Relaxed structures: Hf4Ru5Zn

One point defect at a time was put into Hf4Ru5Zn: Ru-on-Zn antisite; Ru vacancy (14-fold site). The perfect cell has 40 atoms. Its lattice was held, and the atoms relaxed.

A neutral Ru-on-Zn antisite in Hf4Ru5Zn (P4/mmm), 40-atom cell, relaxed in r2SCAN:
{"group": "I4/mmm", "cell": {"a": 6.432, "c": 31.252}, "sites": [["Hf", "4e", 0, 0, 0.0935], ["Hf", "4e", 0, 0, 0.1975], ["Hf", "4e", 0, 0, 0.3017], ["Hf", "4e", 0, 0, 0.4058], ["Hf", "8g", 0, 0.5, 0.0936], ["Hf", "8g", 0, 0.5, 0.1979], ["Ru", "2a", 0, 0, 0], ["Ru", "8f", 0.25, 0.25, 0.25], ["Ru", "16m", 0.2491, 0.2491, 0.3524], ["Ru", "16m", 0.2495, 0.2495, 0.0454], ["Zn", "2b", 0, 0, 0.5], ["Zn", "4c", 0, 0.5, 0]]}

A neutral Ru-on-Zn antisite in Hf4Ru5Zn (P4/mmm), 40-atom cell, relaxed in PBEsol:
{"group": "I4/mmm", "cell": {"a": 6.394, "c": 31.048}, "sites": [["Hf", "4e", 0, 0, 0.0935], ["Hf", "4e", 0, 0, 0.1974], ["Hf", "4e", 0, 0, 0.3017], ["Hf", "4e", 0, 0, 0.4058], ["Hf", "8g", 0, 0.5, 0.0935], ["Hf", "8g", 0, 0.5, 0.1978], ["Ru", "2a", 0, 0, 0], ["Ru", "8f", 0.25, 0.25, 0.25], ["Ru", "16m", 0.249, 0.249, 0.3525], ["Ru", "16m", 0.2497, 0.2497, 0.0453], ["Zn", "2b", 0, 0, 0.5], ["Zn", "4c", 0, 0.5, 0]]}

A neutral Ru vacancy (14-fold site) in Hf4Ru5Zn (P4/mmm), 40-atom cell, relaxed in r2SCAN:
{"group": "I4mm", "cell": {"a": 6.432, "c": 31.252}, "sites": [["Hf", "8c", 0.2487, 0.2487, 0.3024], ["Hf", "8c", 0.2495, 0.2495, 0.9069], ["Hf", "8c", 0.2497, 0.2497, 0.1976], ["Hf", "8c", 0.2498, 0.2498, 0.0931], ["Ru", "2a", 0, 0, 0.0448], ["Ru", "2a", 0, 0, 0.1474], ["Ru", "2a", 0, 0, 0.2503], ["Ru", "2a", 0, 0, 0.4551], ["Ru", "2a", 0, 0, 0.5455], ["Ru", "2a", 0, 0, 0.6478], ["Ru", "2a", 0, 0, 0.7511], ["Ru", "2a", 0, 0, 0.8523], ["Ru", "2a", 0, 0, 0.9539], ["Ru", "4b", 0, 0.5, 0.0449], ["Ru", "4b", 0, 0.5, 0.1477], ["Ru", "4b", 0, 0.5, 0.2504], ["Ru", "4b", 0, 0.5, 0.3522], ["Ru", "4b", 0, 0.5, 0.4542], ["Zn", "8c", 0.2486, 0.2486, 0.0001]]}

A neutral Ru vacancy (14-fold site) in Hf4Ru5Zn (P4/mmm), 40-atom cell, relaxed in PBEsol:
{"group": "I4mm", "cell": {"a": 6.394, "c": 31.048}, "sites": [["Hf", "8c", 0.2485, 0.2485, 0.3025], ["Hf", "8c", 0.2497, 0.2497, 0.1977], ["Hf", "8c", 0.2498, 0.2498, 0.0931], ["Hf", "8c", 0.25, 0.25, 0.4068], ["Ru", "2a", 0, 0, 0.0448], ["Ru", "2a", 0, 0, 0.1474], ["Ru", "2a", 0, 0, 0.2503], ["Ru", "2a", 0, 0, 0.4552], ["Ru", "2a", 0, 0, 0.5455], ["Ru", "2a", 0, 0, 0.6478], ["Ru", "2a", 0, 0, 0.7512], ["Ru", "2a", 0, 0, 0.8524], ["Ru", "2a", 0, 0, 0.9539], ["Ru", "4b", 0, 0.5, 0.0448], ["Ru", "4b", 0, 0.5, 0.1476], ["Ru", "4b", 0, 0.5, 0.2504], ["Ru", "4b", 0, 0.5, 0.3523], ["Ru", "4b", 0, 0.5, 0.4542], ["Zn", "8c", 0.2489, 0.2489, 0]]}
